Crystal record: Fe5SiC (Cmcm)

The starting structure is Materials Project mp-1212719.

Method
VASP relaxed the atoms and the lattice in PBE, with PBE PAW potentials (C, Si, Fe_pv), a 520 eV cutoff, Gaussian smearing of 0.1 eV and 4×4×4 k-points along the computed cell's own vectors. The spins are collinear and spin–orbit coupling is left out, so no moment has an orbital part. An atom's moment is the part within a sphere round it, so the atoms' moments needn't add up to the cell's. In a test, such moments on V to Ni lay typically 0.2 to 0.4 μB from measured ordered moments.

Computing times, on virtual CPUs of a shared server
Method | k-points | Work | Runs | Total CPU time
PBE (VASP) | 4×4×4 | 1 cell of 28 atoms, relaxed | 3 | 4.2 h
A total includes any relaxation, mostly from another method's geometry, and further runs for band edges, spin states, other properties or references, whose cells and meshes can differ.

The PBE formation energy is against the pure elements, each relaxed by the same method, and has no fitted corrections. In a test on known compounds, such values lay typically 0.05 eV per atom from measured enthalpies, and over 0.18 in one case of ten. It doesn't show whether the crystal is stable against other compounds.

Structure
The crystal is orthorhombic, Cmcm (No. 63), with a = 9.916 Å, b = 7.905 Å, c = 7.418 Å. These and the sites are of the conventional cell, and the computed one has 28 atoms.

Element | Site | Position | Spin moment in PBE (μB)
C | 8f | 0, 0.1912, 0.0378 | −0.10
Si | 8g | 0.2471, 0.4264, 1/4 | −0.08
Fe | 8g | 0.1208, 0.1871, 1/4 | 1.17
Fe | 8e | 0.1250, 0, 0 | 1.29
Fe | 4c | 0, 0.1512, 3/4 | 2.40
Fe | 16h | 0.3527, 0.1606, 0.0601 | 2.29
Fe | 4c | 0, 0.4682, 1/4 | 2.62

Results
Net spin moment of the 28-atom cell: PBE gives 36.80 μB
Formation energy: PBE gives −0.161 eV/atom
Volume: PBE gives 10.38 Å³ per atom

In PBE the state given has parallel spins, and no gap or one of under 0.1 eV. Its spins started with sizes of 3 μB on Fe. The crystal was relaxed from a start with parallel spins. No other order was tried, so the true one is left open. The relaxation kept the symmetry of the atoms and their starting spins. Any distortions of under 0.02 Å were then averaged out. The crystal started in the space group Cmc21 and ended in Cmcm.